Relaxed structures: Ti2InN

In Ti2InN, one Ti atom in 16 was replaced by Nb or Ag. All runs used one cell of 32 atoms, in which the atoms and the lattice relaxed.

Nb substituting for Ti in Ti2InN (P63/mmc), 1 in 16, relaxed in r2SCAN (VASP):
{"group": "P3m1", "cell": {"a": 6.148, "c": 14.086}, "sites": [["In", "1a", 0, 0, 0.2495], ["In", "1c", "2/3", "1/3", 0.7505], ["In", "3d", 0.0005, 0.5002, 0.2494], ["In", "3d", 0.1677, 0.3355, 0.7518], ["N", "1b", "1/3", "2/3", 0.0003], ["N", "1b", "1/3", "2/3", 0.4993], ["N", "3d", 0.3335, 0.1667, 0.0007], ["N", "3d", 0.3389, 0.1694, 0.4969], ["Nb", "1a", 0, 0, 0.5834], ["Ti", "1a", 0, 0, 0.9214], ["Ti", "1c", "2/3", "1/3", 0.08], ["Ti", "1c", "2/3", "1/3", 0.4185], ["Ti", "3d", 0.0006, 0.5003, 0.5802], ["Ti", "3d", 0.1667, 0.3335, 0.0799], ["Ti", "3d", 0.1667, 0.3335, 0.4191], ["Ti", "3d", 0.5001, 0.0003, 0.921]]}

Nb substituting for Ti in Ti2InN (P63/mmc), 1 in 16, relaxed in PBEsol (Quantum ESPRESSO):
{"group": "P3m1", "cell": {"a": 6.107, "c": 13.939}, "sites": [["In", "1a", 0, 0, 0.2494], ["In", "1c", "2/3", "1/3", 0.7506], ["In", "3d", 0.0005, 0.5002, 0.2493], ["In", "3d", 0.1677, 0.3355, 0.752], ["N", "1b", "1/3", "2/3", 0.0003], ["N", "1b", "1/3", "2/3", 0.4994], ["N", "3d", 0.3334, 0.1667, 0.0006], ["N", "3d", 0.3389, 0.1695, 0.4973], ["Nb", "1a", 0, 0, 0.5828], ["Ti", "1a", 0, 0, 0.9219], ["Ti", "1c", "2/3", "1/3", 0.0792], ["Ti", "1c", "2/3", "1/3", 0.419], ["Ti", "3d", 0.0006, 0.5003, 0.5797], ["Ti", "3d", 0.1667, 0.3334, 0.0791], ["Ti", "3d", 0.1669, 0.3337, 0.4196], ["Ti", "3d", 0.5001, 0.0002, 0.9217]]}

Ag substituting for Ti in Ti2InN (P63/mmc), 1 in 16, relaxed in r2SCAN (VASP):
{"group": "P3m1", "cell": {"a": 6.2, "c": 14.033}, "sites": [["Ag", "1a", 0, 0, 0.6122], ["In", "1a", 0, 0, 0.2495], ["In", "1c", "2/3", "1/3", 0.7479], ["In", "3d", 0.0029, 0.5015, 0.2484], ["In", "3d", 0.1718, 0.3435, 0.7545], ["N", "1b", "1/3", "2/3", 0.0006], ["N", "1b", "1/3", "2/3", 0.4997], ["N", "3d", 0.3336, 0.1668, 0.0007], ["N", "3d", 0.3521, 0.1761, 0.4911], ["Ti", "1a", 0, 0, 0.924], ["Ti", "1c", "2/3", "1/3", 0.0792], ["Ti", "1c", "2/3", "1/3", 0.4122], ["Ti", "3d", 0.1644, 0.3288, 0.4217], ["Ti", "3d", 0.1669, 0.3338, 0.0787], ["Ti", "3d", 0.5007, 0.0015, 0.9225], ["Ti", "3d", 0.5019, 0.0038, 0.5739]]}

Ag substituting for Ti in Ti2InN (P63/mmc), 1 in 16, relaxed in PBEsol (Quantum ESPRESSO):
{"group": "P3m1", "cell": {"a": 6.155, "c": 13.892}, "sites": [["Ag", "1a", 0, 0, 0.6112], ["In", "1a", 0, 0, 0.2495], ["In", "1c", "2/3", "1/3", 0.7481], ["In", "3d", 0.0028, 0.5014, 0.2482], ["In", "3d", 0.1715, 0.343, 0.7546], ["N", "1b", "1/3", "2/3", 0.0005], ["N", "1b", "1/3", "2/3", 0.4997], ["N", "3d", 0.3336, 0.1668, 0.0008], ["N", "3d", 0.3513, 0.1757, 0.4913], ["Ti", "1a", 0, 0, 0.9248], ["Ti", "1c", "2/3", "1/3", 0.0783], ["Ti", "1c", "2/3", "1/3", 0.4125], ["Ti", "3d", 0.1647, 0.3295, 0.4221], ["Ti", "3d", 0.1669, 0.3338, 0.0779], ["Ti", "3d", 0.5007, 0.0014, 0.9234], ["Ti", "3d", 0.502, 0.004, 0.5735]]}
